Relaxed structures: IrPtS2Te2

Biaxial strain was applied to IrPtS2Te2 in the (001) plane. Positive strain is tensile. Indices refer to the conventional cell of the ordered crystal (Cm). The atoms and the rest of the lattice relaxed, so that the only stress is the imposed one.

IrPtS2Te2 (Cm), -0.75% biaxial strain in the (001) plane, relaxed in PBE+D3(BJ) (VASP):
{"group": "Cm", "cell": {"a": 11.605, "b": 3.746, "c": 6.594, "beta": 123.87}, "sites": [["Ir", "2a", 0.0103, 0, 0.01], ["Pt", "2a", 0.0109, 0.5, 0.5115], ["S", "2a", 0.1266, 0.5, 0.2857], ["S", "2a", 0.1303, 0, 0.8037], ["Te", "2a", 0.36, 0, 0.697], ["Te", "2a", 0.3619, 0.5, 0.1921]]}

IrPtS2Te2 (Cm), +0.75% biaxial strain in the (001) plane, relaxed in PBE+D3(BJ) (VASP):
{"group": "Cm", "cell": {"a": 11.653, "b": 3.803, "c": 6.546, "beta": 123.5}, "sites": [["Ir", "2a", 0.0099, 0, 0.0101], ["Pt", "2a", 0.0109, 0.5, 0.5101], ["S", "2a", 0.1252, 0.5, 0.9646], ["S", "2a", 0.1292, 0, 0.4538], ["Te", "2a", 0.3616, 0, 0.0267], ["Te", "2a", 0.3633, 0.5, 0.5346]]}

IrPtS2Te2 (Cm), +1.5% biaxial strain in the (001) plane, relaxed in PBE+D3(BJ) (VASP):
{"group": "Cm", "cell": {"a": 11.606, "b": 3.831, "c": 6.523, "beta": 122.8}, "sites": [["Ir", "2a", 0.0097, 0, 0.0099], ["Pt", "2a", 0.0109, 0.5, 0.5101], ["S", "2a", 0.1245, 0.5, 0.963], ["S", "2a", 0.1286, 0, 0.452], ["Te", "2a", 0.3624, 0, 0.0288], ["Te", "2a", 0.3639, 0.5, 0.5362]]}

IrPtS2Te2 (Cm), +1.5% biaxial strain in the (001) plane, other dimensions held, relaxed in PBE+D3(BJ) (VASP):
{"group": "Cm", "cell": {"a": 11.722, "b": 3.831, "c": 6.601, "beta": 123.51}, "sites": [["Ir", "2a", 0.0096, 0, 0.0099], ["Pt", "2a", 0.0107, 0.5, 0.5099], ["S", "2a", 0.1234, 0.5, 0.9627], ["S", "2a", 0.1273, 0, 0.4512], ["Te", "2a", 0.3636, 0, 0.0292], ["Te", "2a", 0.3653, 0.5, 0.5372]]}
